Relaxed structures: Zn2SiO4

In Zn2SiO4 at 2.5 GPa, every Si atom was replaced by Ge or Sn. Each began in the structure of Zn2SiO4, and the atoms and the lattice relaxed at 2.5 GPa within its symmetry.

Zn2GeO4 (I-42d), at 2.5 GPa, relaxed in HSE06 (VASP):
{"group": "I-42d", "cell": {"a": 7.108, "c": 6.656}, "sites": [["Ge", "4a", 0, 0, 0], ["O", "16e", 0.0152, 0.2065, 0.8576], ["Zn", "8d", 0.1491, 0.75, 0.625]]}

Zn2GeO4 (I-42d), at 2.5 GPa, relaxed in PBEsol (Quantum ESPRESSO):
{"group": "I-42d", "cell": {"a": 7.078, "c": 6.588}, "sites": [["Ge", "4a", 0, 0, 0], ["O", "16e", 0.0101, 0.2128, 0.8609], ["Zn", "8d", 0.1531, 0.75, 0.625]]}

Zn2GeO4 (I-42d), at 2.5 GPa, relaxed in r2SCAN (VASP):
{"group": "I-42d", "cell": {"a": 7.078, "c": 6.629}, "sites": [["Ge", "4a", 0, 0, 0], ["O", "16e", 0.0122, 0.2105, 0.8596], ["Zn", "8d", 0.1503, 0.75, 0.625]]}

Zn2SnO4 (I-42d), at 2.5 GPa, relaxed in HSE06 (VASP):
{"group": "I-42d", "cell": {"a": 7.279, "c": 6.717}, "sites": [["O", "16e", 0.0129, 0.2418, 0.8737], ["Sn", "4a", 0, 0, 0], ["Zn", "8d", 0.1296, 0.75, 0.625]]}

Zn2SnO4 (I-42d), at 2.5 GPa, relaxed in PBEsol (Quantum ESPRESSO):
{"group": "I-42d", "cell": {"a": 7.063, "c": 6.456}, "sites": [["O", "16e", 0.004, 0.7315, 0.9002], ["Sn", "4a", 0, 0, 0], ["Zn", "8d", 0.125, 0.75, 0.625]]}

Zn2SnO4 (I-42d), at 2.5 GPa, relaxed in r2SCAN (VASP):
{"group": "I-42d", "cell": {"a": 7.106, "c": 6.503}, "sites": [["O", "16e", 0.0015, 0.7362, 0.8962], ["Sn", "4a", 0, 0, 0], ["Zn", "8d", 0.1257, 0.75, 0.625]]}
